Relaxed structures: HgSe

In HgSe, every Se atom was replaced by S or Te. Each began in the structure of HgSe, and the atoms and the lattice relaxed within its symmetry.

HgS (F-43m), held on the lattice of HgSe, relaxed in PBEsol (VASP):
{"group": "F-43m", "cell": {"a": 6.146}, "sites": [["Hg", "4a", 0, 0, 0], ["S", "4d", 0.25, 0.25, 0.75]]}
